Tetragonal Mn2AuZn from first principles

The starting structure is that of MnZn (Pm-3m), with half of the Zn replaced by Au in one ordered arrangement.

Structure relaxed by PBEsol in the program GPAW. Also run on that structure: LDA (VASP). Relaxed separately: the machine-learned potential SevenNet-l3i5.

Computing times, on virtual CPUs of a shared server
Method | k-points | One run
PBEsol (GPAW) | 9×9×7 | 3.6 min on 6 CPUs
LDA (VASP) | 9×9×7 | not given
SevenNet-l3i5 | n/a | under 1 s on 1 CPU
One run is the wall time to compute the 8-atom cell from scratch, at fixed geometry with those k-points, plus any analysis of its bands, orbitals and charges, which differs between methods.

A machine-learned potential finds that this structure, once disturbed, distorts and gains at least 11 meV per atom. The density of states is a broadened average over interpolated bands, and can be 20% or more from the value at the Fermi level itself. The formation energy's elemental references include antiferromagnetic fcc Mn. Bulk Mn2AuZn was computed with one antiparallel order, which can lower its symmetry. At its relaxed geometry under PBEsol, the parallel order ends about 105 meV per magnetic atom higher, and no other order was tried. The k-mesh alone can make changes of about 3% in the density of states, so its trend here is hardly resolved.

data_Mn2AuZn
_symmetry_space_group_name_H-M 'P4/mmm'
_symmetry_Int_Tables_number 123
_cell_length_a 3.17
_cell_length_b 3.17
_cell_length_c 5.694
_cell_angle_alpha 90
_cell_angle_beta 90
_cell_angle_gamma 90
loop_
_atom_site_label
_atom_site_fract_x
_atom_site_fract_y
_atom_site_fract_z
Mn1 0 0 0.2344
Zn1 0.5 0.5 0
Au1 0.5 0.5 0.5

Formation energy (eV/atom): PBEsol gives 0.094, SevenNet-l3i5 gives 0.042
Volume per atom (Å³): PBEsol gives 14.30, SevenNet-l3i5 gives 15.74
Density of states within 0.4 eV of E_F (states/eV per atom): PBEsol gives 0.66, LDA gives 0.76

It has no band gap in PBEsol, and the states at the Fermi level are mainly Mn d.

At 0 K, SevenNet-l3i5 finds it unstable, with imaginary vibration at the zone centre (down to 40i cm⁻¹). In PBEsol it is unstable against its elements.